Relaxed structures: GaAl3N2P2

One point defect at a time was put into GaAl3N2P2: Al vacancy (site 3 of 3); P vacancy (next to 4 Al). The perfect cell has 32 atoms. Its lattice was held, and the atoms relaxed.

GaAl3N2P2 (Pm), relaxed in PBE (VASP):
{"group": "Pm", "cell": {"a": 5.708, "b": 3.493, "c": 6.101, "beta": 90.5}, "sites": [["Al", "1a", 0.0359, 0, 0.2897], ["Al", "1a", 0.5366, 0, 0.7115], ["Al", "1b", 0.9619, 0.5, 0.8685], ["Ga", "1b", 0.4635, 0.5, 0.1346], ["N", "1b", 0.1108, 0.5, 0.1525], ["N", "1b", 0.6249, 0.5, 0.8415], ["P", "1a", 0.1234, 0, 0.671], ["P", "1a", 0.623, 0, 0.3307]]}

A neutral Al vacancy (site 3 of 3) in GaAl3N2P2 (Pm), 32-atom cell, spin-polarized, relaxed in PBE (VASP):
31
Lattice="-5.6808 0 -6.0762 5.7348 0 -6.1261 5.7078 -6.9869 -0.025" pbc="T T T"
P 3.637 -3.462 -10.144
P -1.826 0 -10.057
P 0.586 0 -8.3
P 0.738 -3.468 -8.164
P 6.446 -3.519 -8.189
Al 2.984 0 -7.895
Al 3.086 -3.498 -7.834
Al -2.567 0 -7.815
N 3.555 -1.721 -7.06
N 3.598 -5.228 -7.034
N -2.11 -1.758 -7.009
Al 5.515 -5.281 -6.903
Al -0.236 -5.234 -6.863
Al 5.472 -1.753 -6.888
Al -0.193 -1.706 -6.878
N 0.709 -4.835 -5.366
N 6.417 -2.152 -5.391
Ga 2.55 -5.211 -5.299
Ga -3.158 -1.776 -5.274
N 6.412 -5.34 -5.2
Ga 8.443 -5.289 -5.248
Ga 2.735 -1.698 -5.223
N 0.704 -1.647 -5.175
Al 5.957 -3.615 -4.394
Al 0.249 -3.372 -4.369
Al 0.197 0 -4.315
P -2.184 0 -4.078
P 3.61 -3.525 -4.043
P 0.735 0 -1.998
Al 3.059 -3.489 -1.733
N 3.528 -5.266 -0.959

A neutral P vacancy (next to 4 Al) in GaAl3N2P2 (Pm), 32-atom cell, spin-polarized, relaxed in PBE (VASP):
31
Lattice="-5.6808 0 -6.0762 5.7348 0 -6.1261 5.7078 -6.9869 -0.025" pbc="T T T"
N 0.688 -1.768 -11.316
Al 0.367 0 -10.509
P 3.623 -3.482 -10.189
P 6.404 -3.713 -8.114
P 0.696 -3.274 -8.089
Al 3.066 -3.483 -7.874
Al 3.099 0 -7.895
Al -2.634 0 -7.83
N 3.56 -5.227 -7.096
N -2.147 -1.76 -7.071
N 3.576 -1.722 -7.084
Al 5.52 -1.813 -6.97
Al 5.498 -5.568 -6.879
Al -0.188 -5.174 -6.945
Al -0.21 -1.419 -6.854
Ga 8.42 -5.262 -5.269
Ga 2.666 -5.196 -5.322
Ga -3.042 -1.791 -5.297
N 0.661 -5.219 -5.215
N 6.406 -5.249 -5.163
Ga 2.712 -1.725 -5.244
N 0.698 -1.738 -5.138
Al 5.954 -3.5 -4.363
Al 0.185 0 -4.362
Al 0.246 -3.487 -4.338
P 3.596 -3.505 -4.088
P -2.234 0 -4.091
P 3.709 0 -4.031
P 0.679 0 -2.033
Al 3.039 -3.504 -1.772
N 3.549 -5.265 -0.983
